BaPdZnAs2 (I-4m2)

BaPdZnAs2 was built from BaCuZnAs2 (I-4m2) by replacing Cu by Pd.

Structure relaxed by r2SCAN in our DFT code. Relaxed separately: PBEsol (our DFT code).

Computing times, on virtual CPUs of a shared Intel Xeon server
Method | k-points | One run
r2SCAN (our DFT code) | 10×10×10 | 2.1 min on 1 CPU
PBEsol (our DFT code) | 10×10×10 | 97 s on 1 CPU
rSCAN (VASP) | 10×10×10 | not given
MS-B86bl (VASP) | 10×10×10 | not given
HSE06 (our DFT code) | 8×8×8 | 1.8 min on 6 CPUs
HISS+SOC (our DFT code) | 8×8×8 | 7.2 min on 16 CPUs
PBEsol+DMFT (w2dynamics) | 10×10×10 | not given
One run is the wall time to compute the 5-atom cell from scratch, at fixed geometry with those k-points, plus any analysis of its bands, orbitals and charges, which differs between methods. DMFT's k-points and times are for primitive cells, which can have fewer atoms, and one run covers its bands and all the iterations of its loop.

A machine-learned potential finds that this structure, once disturbed, distorts and gains at least 9 meV per atom. The plasma energy is the unscreened one, from the bands' slopes on the Fermi surface, which was sampled on a fine grid of its own, and not on the k-mesh. It is not the plasmon's energy, which is shifted by transitions between bands. Among metals that have been measured, Drude fits to optical data mostly come within 10% of such values for simple and noble metals. They are up to about 40% lower for transition metals and their compounds, and lower still for strongly correlated ones. The mean over directions is a root mean square. The product ρλ of resistivity and mean free path follows from the Fermi surface alone, which was sampled on a fine grid of its own, and not on the k-mesh. It assumes one mean free path λ for all electrons, and gives neither ρ nor λ by itself. The smaller it is, the less resistivity a thin film's or wire's surfaces add. As a guide to real films it is rough: among metals that have been measured, fits to resistivity against thickness match it for some, and are larger for most, at times tenfold. The mean over directions is a harmonic one, and can be far from the value in any one direction: here the values in the basal plane and along c differ by a factor of up to 2.2.

Tetragonal, I-4m2 (No. 119), with a = 4.237 Å, c = 12.425 Å
Pd 2d (1/2, 0, 1/4)
Zn 2c (0, 1/2, 1/4)
As 4e (0, 0, 0.3636)
Ba 2a (0, 0, 0)

At 0 K, PBEsol finds it unstable, with imaginary vibration at the zone centre (down to 38i cm⁻¹).

Method | Formation energy (eV/atom) | Volume per atom (Å³) | Drude plasma energy (mean over directions), in eV | Resistivity times mean free path, ρλ (mean over directions), in 10⁻¹⁶ Ω m²
r2SCAN | −0.769 | 22.31 | 4.03 | 16.3
PBEsol | −0.687 | 21.19 | 3.92 | 16.9

It has no band gap in r2SCAN, and the states at the Fermi level are mainly As p and Pd d. It has none in HSE06 or HISS+SOC either. Dynamical mean-field theory (PBEsol+DMFT in w2dynamics; U = 5.1 eV and J = 0.7 eV on Pd d; a static U of 2 eV on As p) describes the paramagnet at 600 K. Such results depend on U and J, and some true Mott insulators stay metals. The paramagnet is a Fermi liquid. It has a mass enhancement of 1.0 and no large unscreened d moment.